Relaxed structures from a DFT study of F on Si's site in RuSi (P213)

They can include metastable forms and reference structures, such as a clean host or a free molecule. Learned potentials proposed many of the starting structures, and made any amorphous part.

A periodic cell (FRu36Si35, charge +1), relaxed in r2SCAN:
72
Lattice="0 -4.7051 -9.4102 -9.4102 0 4.7051 -4.7051 9.4102 0" pbc="T T T"
Ru -5.292 2.884 -7.592
Si -2.79 -2.771 -7.469
Si -5.133 0.41 -6.666
Si -5.073 5.14 -6.684
Si -5.13 -4.319 -6.639
Ru -7.625 -0.58 -6.486
Ru -2.936 -0.565 -6.486
Ru -7.634 4.139 -6.473
Ru -6.491 -2.919 -5.308
Ru -1.804 -2.932 -5.267
Ru -11.176 1.76 -5.267
Ru -6.511 1.777 -5.259
Si -8.977 -1.989 -5.063
Si -4.317 -1.931 -5.109
Si -8.996 2.749 -5.106
Si -4.308 2.76 -5.14
Si -11.357 -0.439 -4.297
Si -6.605 -0.424 -4.319
Si -1.948 -0.426 -4.294
Si -11.391 4.324 -4.253
Si -6.655 4.293 -4.29
Ru -8.922 -4.223 -4.22
Ru -4.114 5.299 -4.168
Ru -8.828 0.524 -4.104
Ru -4.155 0.56 -4.149
Ru -8.874 5.283 -4.116
Ru -10.026 -1.805 -2.893
Ru -9.979 2.888 -2.92
Ru -5.266 2.914 -2.924
Ru -5.285 7.608 -2.902
Ru -5.304 -1.794 -2.833
Si -12.182 1.922 -2.762
Si -7.465 1.922 -2.781
Si -2.763 1.944 -2.789
Si -7.485 6.623 -2.762
F -7.319 -2.621 -2.632
Si -5.116 5.119 -1.952
Si -9.818 0.38 -1.924
Si -5.086 0.456 -1.939
Si -9.815 5.061 -1.908
Ru -7.537 -0.625 -1.758
Ru -2.933 -0.575 -1.803
Ru -12.305 4.097 -1.764
Ru -7.613 4.116 -1.791
Ru -2.917 4.149 -1.805
Ru -11.194 1.761 -0.556
Ru -6.509 1.757 -0.577
Ru -1.821 1.801 -0.591
Ru -11.185 6.53 -0.605
Ru -6.508 6.483 -0.567
Si -9.046 -1.904 -0.403
Si -9.005 2.751 -0.41
Si -4.29 2.758 -0.419
Si -8.94 7.453 -0.382
Si -4.316 7.5 -0.397
Si -11.336 4.282 0.42
Si -6.642 4.28 0.407
Si -6.61 9.004 0.394
Si -6.633 -0.398 0.48
Ru -4.137 5.27 0.547
Ru -8.85 0.541 0.556
Ru -4.145 0.544 0.564
Ru -8.849 5.234 0.552
Ru -9.966 2.896 1.792
Ru -5.267 2.905 1.768
Ru -9.958 7.564 1.775
Si -7.472 1.928 1.934
Si -12.178 6.628 1.946
Si -7.49 6.636 1.944
Si -9.816 0.387 2.799
Si -9.814 5.079 2.787
Ru -12.29 8.817 2.896

A periodic cell (FRu36Si35, charge -1), relaxed in r2SCAN:
72
Lattice="0 -4.7051 -9.4102 -9.4102 0 4.7051 -4.7051 9.4102 0" pbc="T T T"
Ru -5.271 2.893 -7.597
Si -2.784 -2.763 -7.463
Si -5.123 0.42 -6.67
Si -5.051 5.161 -6.689
Si -5.111 -4.3 -6.633
Ru -7.602 -0.568 -6.48
Ru -2.934 -0.558 -6.488
Ru -7.605 4.157 -6.477
Ru -6.485 -2.917 -5.324
Ru -1.777 -2.918 -5.265
Ru -11.183 1.773 -5.26
Ru -6.483 1.801 -5.267
Si -8.989 -1.97 -5.092
Si -4.311 -1.923 -5.087
Si -8.986 2.77 -5.108
Si -4.28 2.778 -5.139
Si -11.347 -0.422 -4.302
Si -6.578 -0.377 -4.315
Si -1.926 -0.418 -4.304
Si -11.389 4.334 -4.258
Si -6.632 4.306 -4.292
Ru -8.918 -4.2 -4.232
Ru -8.812 0.554 -4.131
Ru -4.145 0.557 -4.149
Ru -8.847 5.285 -4.126
Ru -4.11 5.286 -4.144
F -7.348 -2.429 -2.923
Ru -10.03 -1.797 -2.91
Ru -9.966 2.905 -2.924
Ru -5.261 2.908 -2.918
Ru -5.274 7.607 -2.916
Ru -5.314 -1.804 -2.787
Si -12.179 1.949 -2.768
Si -7.466 1.94 -2.775
Si -2.76 1.952 -2.793
Si -7.483 6.633 -2.755
Si -9.817 0.388 -1.943
Si -5.081 0.438 -1.929
Si -9.871 5.109 -1.921
Si -5.117 5.117 -1.947
Ru -7.563 -0.614 -1.788
Ru -2.918 -0.572 -1.798
Ru -12.294 4.138 -1.788
Ru -7.626 4.135 -1.787
Ru -2.913 4.155 -1.801
Ru -11.19 1.776 -0.571
Ru -6.503 1.751 -0.572
Ru -1.818 1.808 -0.599
Ru -6.495 6.494 -0.565
Ru -11.15 6.546 -0.476
Si -8.974 -1.948 -0.417
Si -9.003 2.763 -0.41
Si -4.284 2.755 -0.423
Si -8.925 7.463 -0.356
Si -4.305 7.508 -0.4
Si -6.637 -0.435 0.446
Si -11.32 4.31 0.4
Si -6.632 4.287 0.402
Si -6.592 9.017 0.398
Ru -4.127 5.276 0.544
Ru -8.838 0.55 0.552
Ru -4.129 0.548 0.567
Ru -8.82 5.249 0.573
Ru -9.968 2.905 1.791
Ru -5.254 2.913 1.761
Ru -9.928 7.6 1.826
Si -7.46 1.935 1.92
Si -7.466 6.653 1.945
Si -12.157 6.643 1.951
Si -9.812 0.388 2.789
Si -9.803 5.096 2.786
Ru -12.295 8.827 2.897

A periodic cell (FRu36Si35, atomic moments summing to 1 μB), relaxed in r2SCAN:
72
Lattice="0 -4.7051 -9.4102 -9.4102 0 4.7051 -4.7051 9.4102 0" pbc="T T T"
Ru -5.284 2.884 -7.59
Si -2.79 -2.769 -7.461
Si -5.13 0.412 -6.664
Si -5.058 5.149 -6.683
Si -5.124 -4.312 -6.634
Ru -7.614 -0.578 -6.484
Ru -2.936 -0.564 -6.482
Ru -7.621 4.147 -6.468
Ru -6.489 -2.922 -5.313
Ru -1.794 -2.927 -5.261
Ru -11.185 1.763 -5.26
Ru -6.501 1.788 -5.261
Si -8.989 -1.988 -5.083
Si -4.317 -1.929 -5.097
Si -8.995 2.754 -5.105
Si -4.298 2.765 -5.136
Si -11.354 -0.433 -4.298
Si -6.586 -0.398 -4.325
Si -1.938 -0.425 -4.293
Si -11.391 4.327 -4.252
Si -6.647 4.297 -4.285
Ru -8.924 -4.218 -4.227
Ru -4.112 5.29 -4.151
Ru -8.817 0.53 -4.118
Ru -4.154 0.552 -4.143
Ru -8.867 5.282 -4.118
Ru -10.034 -1.806 -2.904
Ru -9.974 2.887 -2.916
Ru -5.27 2.906 -2.918
Ru -5.286 7.605 -2.902
F -7.372 -2.487 -2.782
Ru -5.319 -1.804 -2.805
Si -12.185 1.932 -2.761
Si -7.472 1.928 -2.773
Si -2.768 1.944 -2.783
Si -7.489 6.622 -2.752
Si -9.824 0.381 -1.933
Si -5.089 0.443 -1.929
Si -9.851 5.078 -1.912
Si -5.119 5.115 -1.944
Ru -7.555 -0.621 -1.756
Ru -2.93 -0.578 -1.798
Ru -12.298 4.112 -1.774
Ru -7.621 4.124 -1.787
Ru -2.917 4.147 -1.801
Ru -11.196 1.763 -0.555
Ru -6.513 1.754 -0.57
Ru -1.827 1.793 -0.588
Ru -6.506 6.485 -0.559
Ru -11.164 6.521 -0.524
Si -9.02 -1.926 -0.394
Si -9.008 2.756 -0.408
Si -4.291 2.755 -0.419
Si -8.935 7.454 -0.36
Si -4.314 7.504 -0.394
Si -11.332 4.284 0.415
Si -6.638 4.28 0.409
Si -6.603 9.003 0.401
Si -6.634 -0.417 0.474
Ru -8.846 0.542 0.559
Ru -4.138 0.542 0.57
Ru -8.833 5.239 0.571
Ru -4.135 5.268 0.551
Ru -9.972 2.895 1.793
Ru -5.266 2.905 1.767
Ru -9.947 7.582 1.809
Si -7.468 1.927 1.929
Si -7.481 6.645 1.949
Si -12.171 6.633 1.955
Si -9.816 0.385 2.8
Si -9.812 5.084 2.792
Ru -12.296 8.822 2.896

A periodic cell (FRu80Si79, charge +1), relaxed in r2SCAN:
160
Lattice="4.7051 9.4102 9.4102 9.4102 -4.7051 9.4102 4.7051 9.4102 -9.4102" pbc="T T T"
Ru 6.515 8.811 -6.474
Si 5.112 7.472 -5.136
Si 7.488 9.003 -4.298
Ru 5.303 10.014 -4.158
Si 7.473 13.744 -4.216
Ru 5.27 5.281 -4.143
Ru 4.153 7.646 -2.929
Ru 8.853 7.626 -2.916
Ru 8.842 12.311 -2.925
Si 6.651 6.651 -2.773
Si 6.633 11.359 -2.756
Si 4.291 5.129 -1.955
Si 9.004 5.121 -1.932
Si 9.003 9.816 -1.924
Si 9.006 14.527 -1.921
Ru 6.493 4.15 -1.785
Ru 6.499 8.856 -1.794
Ru 11.199 8.858 -1.794
Ru 2.93 1.808 -0.597
Ru 7.624 6.503 -0.566
Ru 12.307 6.52 -0.57
Ru 7.626 11.201 -0.565
Si 5.106 2.787 -0.408
Si 5.128 7.481 -0.42
Si 9.835 7.472 -0.409
Si 9.828 12.176 -0.401
Si 2.816 4.315 0.371
Si 7.49 4.304 0.403
Si 12.213 4.308 0.411
Si 7.474 9 0.414
Si 12.176 8.98 0.415
Si 7.473 13.707 0.422
Ru 0.494 0.493 0.498
Ru 5.269 5.269 0.557
Ru 9.977 5.269 0.569
Ru 5.271 9.977 0.565
Ru 9.979 9.977 0.564
Ru 9.977 14.679 0.567
Ru 8.839 2.922 1.793
Ru 4.148 7.617 1.792
Ru 8.846 7.623 1.79
Ru 13.516 7.638 1.814
Ru 8.845 12.326 1.793
Ru 8.836 17.008 1.818
Si 6.649 1.933 1.947
Ru 4.103 2.95 1.867
Si 6.653 6.652 1.934
Si 11.341 6.653 1.943
Si 11.353 11.344 1.947
Si 6.644 11.35 1.944
Si 11.35 16.045 1.949
F 2.1 2.11 2.096
Si 13.756 5.154 2.727
Si 4.309 0.372 2.81
Si 9.005 5.12 2.77
Si 4.332 5.188 2.771
Si 8.992 9.827 2.769
Si 13.706 9.815 2.79
Si 8.998 14.533 2.77
Ru 6.48 4.141 2.901
Ru 11.198 4.141 2.918
Ru 6.492 8.844 2.924
Ru 11.182 8.857 2.932
Ru 11.202 13.546 2.918
Ru 7.614 1.794 4.147
Ru 2.947 1.862 4.105
Ru 7.619 6.486 4.139
Ru 12.325 6.49 4.143
Ru 7.618 11.196 4.145
Ru 12.316 1.785 4.156
Ru 12.326 11.198 4.153
Ru 12.34 15.889 4.151
Si 5.185 2.77 4.333
Si 9.828 2.766 4.295
Si 5.117 7.48 4.304
Si 9.823 7.465 4.295
Si 14.481 7.519 4.316
Si 9.823 12.175 4.291
Si 14.516 12.192 4.305
Si 7.476 -0.416 5.13
Si 7.482 4.293 5.12
Si 12.18 4.294 5.106
Si 7.469 8.995 5.131
Si 12.157 8.996 5.132
Si 7.464 13.702 5.123
Si 12.173 13.699 5.126
Ru 5.263 0.562 5.263
Ru 9.966 0.562 5.273
Ru 5.27 5.266 5.274
Ru 9.973 5.26 5.268
Ru 5.265 9.974 5.277
Ru 9.967 9.975 5.283
Ru 14.672 9.975 5.271
Ru 14.685 14.675 5.277
Ru 8.848 -1.791 6.498
Ru 8.845 2.911 6.497
Ru 4.139 7.617 6.496
Ru 8.857 7.607 6.492
Ru 13.538 7.633 6.513
Ru 8.854 12.339 6.483
Ru 13.548 12.326 6.506
Si 6.65 -2.764 6.648
Si 11.354 1.947 6.631
Si 6.651 11.347 6.639
Si 6.656 1.922 6.662
Si 6.65 6.636 6.65
Si 11.332 6.647 6.654
Si 11.339 11.355 6.653
Si 16.048 11.358 6.661
Si 9.002 0.398 7.482
Si 8.997 5.114 7.475
Si 13.707 5.134 7.462
Si 8.976 9.815 7.475
Si 13.694 9.835 7.484
Ru 11.196 -0.565 7.626
Ru 6.493 4.126 7.628
Ru 11.198 4.139 7.622
Ru 6.519 8.828 7.605
Ru 11.182 8.856 7.649
Ru 15.905 8.852 7.622
Ru 15.906 13.552 7.632
Ru 12.337 1.804 8.836
Ru 12.325 6.494 8.849
Ru 7.646 1.774 8.864
Ru 7.622 6.485 8.85
Ru 12.318 11.206 8.858
Ru 17.036 11.197 8.853
Si 9.84 2.755 9.008
Si 5.11 7.504 9.017
Si 9.807 7.471 9.002
Si 14.526 7.477 9.005
Si 14.53 12.181 9.006
Si 9.859 -1.982 9.054
Si 7.476 4.288 9.831
Si 12.179 4.295 9.824
Si 12.163 9.006 9.841
Si 7.427 9.048 9.861
Ru 10.014 0.543 10.014
Ru 9.976 5.262 9.979
Ru 9.951 10.012 10.01
Ru 14.675 9.979 9.978
Ru 8.854 2.906 11.209
Ru 8.846 7.621 11.196
Ru 13.549 7.623 11.202
Si 11.357 1.948 11.344
Si 11.351 6.636 11.35
Si 16.052 11.351 11.357
Si 8.998 5.113 12.177
Si 13.705 5.118 12.182
Si 13.705 9.824 12.184
Ru 11.2 4.135 12.337
Ru 11.209 8.841 12.334
Ru 15.902 8.846 12.331
Ru 11.272 -0.602 12.365
Ru 12.311 1.776 13.553
Ru 12.329 6.491 13.554
Si 9.83 7.458 13.702
Si 14.529 7.47 13.709
Si 12.182 4.296 14.541
Si 13.717 5.104 16.923

A periodic cell (FRu80Si79, charge -1), relaxed in r2SCAN:
160
Lattice="4.7051 9.4102 9.4102 9.4102 -4.7051 9.4102 4.7051 9.4102 -9.4102" pbc="T T T"
Ru 6.514 8.846 -6.494
Si 5.119 7.487 -5.14
Si 7.492 9.019 -4.307
Si 7.465 13.678 -4.264
Ru 5.273 5.283 -4.146
Ru 5.296 9.984 -4.129
Ru 4.147 7.634 -2.925
Ru 8.844 7.625 -2.914
Ru 8.87 12.339 -2.864
Si 6.647 6.655 -2.772
Si 6.654 11.359 -2.753
Si 4.291 5.13 -1.957
Si 8.997 5.119 -1.936
Si 8.995 9.825 -1.925
Si 9.012 14.542 -1.918
Ru 6.489 4.146 -1.784
Ru 6.494 8.851 -1.779
Ru 11.194 8.859 -1.788
Ru 2.926 1.796 -0.618
Ru 7.619 6.497 -0.562
Ru 12.283 6.515 -0.585
Ru 7.615 11.202 -0.549
Si 5.098 2.781 -0.396
Si 5.128 7.473 -0.412
Si 9.827 7.469 -0.412
Si 9.828 12.185 -0.4
Si 2.829 4.35 0.369
Si 7.481 4.296 0.408
Si 12.208 4.306 0.407
Si 7.468 9.001 0.422
Si 12.172 8.992 0.406
Si 7.47 13.708 0.422
Ru 0.475 0.501 0.474
Ru 5.26 5.256 0.561
Ru 9.969 5.264 0.569
Ru 5.263 9.976 0.572
Ru 9.974 9.981 0.565
Ru 9.978 14.687 0.566
F 2.063 2.302 1.78
Ru 8.832 2.917 1.795
Ru 4.144 7.611 1.796
Ru 8.842 7.621 1.789
Ru 13.501 7.64 1.788
Ru 8.846 12.333 1.798
Ru 8.833 17.01 1.815
Ru 4.082 2.923 1.903
Si 6.646 6.642 1.94
Si 11.339 6.647 1.942
Si 11.353 11.348 1.944
Si 6.641 11.354 1.942
Si 11.345 16.07 1.942
Si 6.621 1.934 1.957
Si 13.772 5.171 2.718
Si 4.232 0.412 2.792
Si 9 5.114 2.771
Si 4.32 5.152 2.783
Si 8.991 9.825 2.769
Si 13.703 9.812 2.771
Si 9 14.542 2.768
Ru 6.48 4.136 2.912
Ru 11.198 4.14 2.916
Ru 6.488 8.842 2.925
Ru 11.183 8.856 2.925
Ru 11.203 13.551 2.918
Ru 7.618 1.798 4.149
Ru 7.623 6.488 4.141
Ru 12.339 6.493 4.137
Ru 7.614 11.196 4.142
Ru 12.329 11.195 4.146
Ru 12.332 15.9 4.138
Ru 2.969 1.846 4.246
Ru 12.318 1.786 4.155
Si 9.828 2.769 4.295
Si 5.106 7.472 4.299
Si 9.828 7.466 4.292
Si 14.552 7.45 4.297
Si 9.824 12.175 4.286
Si 14.521 12.182 4.301
Si 5.18 2.772 4.362
Si 7.471 -0.413 5.124
Si 7.481 4.296 5.125
Si 12.191 4.298 5.102
Si 7.466 8.994 5.128
Si 12.171 8.99 5.119
Si 7.464 13.706 5.122
Si 12.174 13.706 5.121
Ru 5.283 0.568 5.289
Ru 9.964 0.564 5.273
Ru 5.272 5.27 5.278
Ru 9.98 5.265 5.267
Ru 5.26 9.976 5.273
Ru 9.971 9.974 5.276
Ru 14.677 9.967 5.264
Ru 14.676 14.677 5.271
Ru 8.845 -1.788 6.497
Ru 8.851 2.915 6.5
Ru 4.133 7.617 6.492
Ru 8.858 7.611 6.489
Ru 13.55 7.623 6.496
Ru 8.855 12.342 6.476
Ru 13.544 12.323 6.498
Si 6.637 -2.756 6.638
Si 11.351 1.952 6.626
Si 11.349 6.646 6.645
Si 6.652 11.347 6.629
Si 11.339 11.353 6.65
Si 6.656 1.937 6.667
Si 6.653 6.635 6.651
Si 16.047 11.346 6.653
Si 9.001 0.404 7.482
Si 9.001 5.123 7.474
Si 13.702 5.124 7.47
Si 8.986 9.815 7.472
Si 13.693 9.827 7.474
Ru 11.201 -0.565 7.625
Ru 6.509 4.145 7.635
Ru 11.201 4.147 7.622
Ru 6.515 8.822 7.595
Ru 11.193 8.85 7.629
Ru 15.898 8.851 7.628
Ru 15.896 13.547 7.627
Ru 12.338 1.818 8.827
Ru 7.637 1.785 8.859
Ru 7.626 6.495 8.851
Ru 12.326 6.497 8.85
Ru 12.318 11.205 8.853
Ru 17.03 11.199 8.852
Si 9.822 -1.975 9.015
Si 9.835 2.767 9.004
Si 5.103 7.511 9.014
Si 9.812 7.48 8.999
Si 14.523 7.476 9.004
Si 14.525 12.178 9.005
Si 7.477 4.299 9.836
Si 12.177 4.298 9.829
Si 12.157 9.007 9.836
Si 7.415 9.046 9.86
Ru 10.01 0.561 9.985
Ru 9.975 5.268 9.977
Ru 9.954 10 9.992
Ru 14.672 9.979 9.979
Ru 8.853 2.91 11.208
Ru 8.847 7.626 11.188
Ru 13.54 7.628 11.202
Si 11.353 1.935 11.347
Si 11.337 6.656 11.353
Si 16.05 11.351 11.356
Si 8.999 5.12 12.175
Si 13.697 5.117 12.184
Si 13.694 9.826 12.181
Ru 11.235 -0.622 12.326
Ru 11.201 4.134 12.335
Ru 15.897 8.846 12.332
Ru 11.182 8.858 12.333
Ru 12.306 1.758 13.553
Ru 12.319 6.497 13.553
Si 9.818 7.474 13.702
Si 14.521 7.472 13.706
Si 12.173 4.293 14.537
Si 13.708 5.103 16.917

A periodic cell (FRu80Si79, atomic moments summing to 1 μB), relaxed in r2SCAN:
160
Lattice="4.7051 9.4102 9.4102 9.4102 -4.7051 9.4102 4.7051 9.4102 -9.4102" pbc="T T T"
Ru 6.52 8.827 -6.486
Si 5.117 7.477 -5.143
Si 7.491 9.004 -4.302
Si 7.471 13.71 -4.239
Ru 5.274 5.279 -4.148
Ru 5.302 9.999 -4.147
Ru 4.152 7.639 -2.932
Ru 8.85 7.623 -2.917
Ru 8.859 12.325 -2.894
Si 6.65 6.65 -2.774
Si 6.648 11.356 -2.757
Si 4.292 5.127 -1.961
Si 9.002 5.118 -1.936
Si 9.001 9.818 -1.926
Si 9.013 14.533 -1.922
Ru 6.493 4.146 -1.788
Ru 6.498 8.852 -1.789
Ru 11.198 8.856 -1.794
Ru 2.931 1.801 -0.612
Ru 7.622 6.496 -0.566
Ru 12.297 6.515 -0.582
Ru 7.622 11.199 -0.559
Si 5.104 2.783 -0.405
Si 5.129 7.475 -0.419
Si 9.832 7.468 -0.414
Si 9.83 12.178 -0.404
Si 2.827 4.332 0.361
Si 7.486 4.297 0.403
Si 12.213 4.305 0.406
Si 7.473 8.998 0.415
Si 12.177 8.984 0.406
Si 7.473 13.705 0.419
Ru 0.488 0.496 0.481
Ru 5.264 5.259 0.555
Ru 9.975 5.264 0.566
Ru 5.268 9.974 0.565
Ru 9.978 9.976 0.561
Ru 9.98 14.68 0.563
Ru 8.837 2.917 1.792
Ru 4.148 7.611 1.791
Ru 8.846 7.619 1.786
Ru 13.51 7.636 1.797
Ru 8.848 12.327 1.792
Ru 8.839 17.006 1.813
Si 6.635 1.931 1.948
F 2.065 2.237 1.913
Ru 4.088 2.932 1.881
Si 6.65 6.644 1.934
Si 11.343 6.648 1.939
Si 6.644 11.349 1.939
Si 11.355 11.343 1.941
Si 11.35 16.055 1.941
Si 13.772 5.161 2.722
Si 4.269 0.389 2.795
Si 9.004 5.115 2.767
Si 4.326 5.167 2.774
Si 8.994 9.823 2.765
Si 13.706 9.812 2.775
Si 9.001 14.535 2.765
Ru 6.48 4.135 2.903
Ru 11.201 4.138 2.913
Ru 6.491 8.84 2.921
Ru 11.185 8.854 2.925
Ru 11.204 13.546 2.914
Ru 7.616 1.793 4.144
Ru 7.622 6.484 4.137
Ru 12.334 6.489 4.137
Ru 7.618 11.194 4.139
Ru 12.329 11.194 4.146
Ru 12.338 15.892 4.142
Ru 2.96 1.84 4.175
Ru 12.319 1.783 4.152
Si 5.181 2.768 4.345
Si 9.829 2.765 4.29
Si 5.114 7.474 4.299
Si 9.827 7.462 4.289
Si 14.514 7.485 4.31
Si 9.825 12.172 4.284
Si 14.521 12.184 4.3
Si 7.475 -0.417 5.122
Si 7.482 4.291 5.118
Si 12.187 4.293 5.1
Si 7.47 8.992 5.126
Si 12.165 8.991 5.122
Si 7.465 13.701 5.118
Si 12.175 13.7 5.12
Ru 5.275 0.561 5.274
Ru 9.966 0.561 5.268
Ru 5.273 5.265 5.272
Ru 9.978 5.26 5.263
Ru 5.264 9.972 5.271
Ru 9.971 9.972 5.275
Ru 14.675 9.969 5.267
Ru 14.683 14.674 5.271
Ru 8.848 -1.792 6.494
Ru 8.849 2.911 6.494
Ru 4.138 7.615 6.491
Ru 8.86 7.607 6.487
Ru 13.544 7.625 6.503
Ru 8.857 12.338 6.474
Ru 13.547 12.322 6.499
Si 6.645 -2.763 6.639
Si 11.354 1.948 6.623
Si 6.654 6.633 6.647
Si 11.341 6.644 6.647
Si 6.654 11.345 6.629
Si 11.341 11.352 6.648
Si 6.656 1.928 6.661
Si 16.05 11.35 6.654
Si 9.003 0.399 7.478
Si 9 5.116 7.471
Si 13.706 5.128 7.463
Si 8.982 9.813 7.469
Si 13.695 9.829 7.477
Ru 11.201 -0.567 7.618
Ru 6.505 4.135 7.628
Ru 11.201 4.141 7.618
Ru 6.52 8.824 7.596
Ru 15.903 8.849 7.623
Ru 11.189 8.851 7.636
Ru 15.902 13.546 7.627
Ru 12.34 1.81 8.827
Ru 7.627 6.488 8.847
Ru 12.326 6.493 8.847
Ru 17.035 11.195 8.85
Ru 7.642 1.777 8.857
Ru 12.319 11.204 8.853
Si 9.842 -1.981 9.026
Si 9.839 2.758 9.002
Si 5.109 7.505 9.012
Si 9.812 7.473 8.997
Si 14.525 7.474 9.001
Si 14.529 12.178 9.003
Si 7.479 4.291 9.83
Si 12.18 4.293 9.823
Si 12.161 9.005 9.836
Si 7.424 9.047 9.859
Ru 10.016 0.549 9.993
Ru 9.977 5.261 9.975
Ru 9.953 10.003 9.996
Ru 14.675 9.977 9.976
Ru 8.856 2.904 11.205
Ru 8.849 7.62 11.188
Ru 13.546 7.623 11.199
Si 11.356 1.938 11.344
Si 11.346 6.643 11.348
Si 16.054 11.349 11.353
Si 9 5.114 12.173
Si 13.702 5.115 12.18
Si 13.701 9.823 12.179
Ru 11.203 4.131 12.333
Ru 11.195 8.847 12.328
Ru 15.901 8.843 12.327
Ru 11.252 -0.615 12.352
Ru 12.31 1.765 13.551
Ru 12.325 6.492 13.55
Si 9.826 7.464 13.699
Si 14.527 7.469 13.704
Si 12.18 4.292 14.537
Si 13.715 5.101 16.916

A periodic cell (FRu36Si35, atomic moments summing to 1 μB), relaxed in r2SCAN:
72
Lattice="0 -4.7051 -9.4102 -9.4102 0 4.7051 -4.7051 9.4102 0" pbc="T T T"
Ru -5.292 2.877 -7.595
Si -2.802 -2.774 -7.465
Si -5.143 0.409 -6.666
Si -5.068 5.149 -6.691
Si -5.131 -4.313 -6.638
Ru -7.623 -0.588 -6.472
Ru -2.951 -0.57 -6.484
Ru -7.626 4.147 -6.473
Ru -6.502 -2.942 -5.321
Ru -1.798 -2.93 -5.268
Ru -11.198 1.761 -5.257
Ru -6.51 1.791 -5.263
Si -9.015 -1.992 -5.097
Si -4.332 -1.936 -5.098
Si -9.006 2.759 -5.105
Si -4.306 2.769 -5.139
Si -11.37 -0.436 -4.3
Si -6.583 -0.379 -4.316
Si -1.947 -0.431 -4.298
Si -11.411 4.309 -4.256
Si -6.652 4.295 -4.288
Ru -8.944 -4.222 -4.236
Ru -8.828 0.534 -4.118
Ru -4.162 0.552 -4.147
Ru -8.869 5.28 -4.12
Ru -4.128 5.268 -4.146
F -7.36 -2.427 -2.971
Ru -10.049 -1.806 -2.912
Ru -9.984 2.888 -2.918
Ru -5.282 2.898 -2.914
Ru -5.292 7.596 -2.914
Ru -5.319 -1.807 -2.795
Si -12.202 1.935 -2.764
Si -7.485 1.931 -2.776
Si -2.781 1.942 -2.786
Si -7.498 6.624 -2.755
Si -9.839 0.375 -1.933
Si -5.094 0.436 -1.929
Si -9.879 5.09 -1.915
Si -5.132 5.107 -1.943
Ru -7.571 -0.631 -1.777
Ru -2.932 -0.581 -1.798
Ru -12.31 4.12 -1.786
Ru -7.638 4.12 -1.783
Ru -2.927 4.143 -1.8
Ru -6.525 1.741 -0.573
Ru -11.211 1.762 -0.56
Ru -1.844 1.793 -0.594
Ru -6.516 6.48 -0.563
Ru -11.181 6.525 -0.501
Si -9.001 -1.96 -0.414
Si -9.022 2.75 -0.412
Si -4.306 2.748 -0.422
Si -8.95 7.452 -0.361
Si -4.326 7.498 -0.4
Si -11.343 4.282 0.407
Si -6.649 4.275 0.407
Si -6.612 9.001 0.4
Si -6.649 -0.442 0.459
Ru -4.149 5.262 0.549
Ru -8.857 0.535 0.551
Ru -4.149 0.537 0.567
Ru -8.84 5.237 0.578
Ru -9.982 2.892 1.791
Ru -5.279 2.899 1.765
Ru -9.954 7.584 1.82
Si -7.48 1.918 1.924
Si -7.491 6.643 1.95
Si -12.182 6.626 1.951
Si -9.834 0.378 2.79
Si -9.822 5.082 2.792
Ru -12.31 8.813 2.89
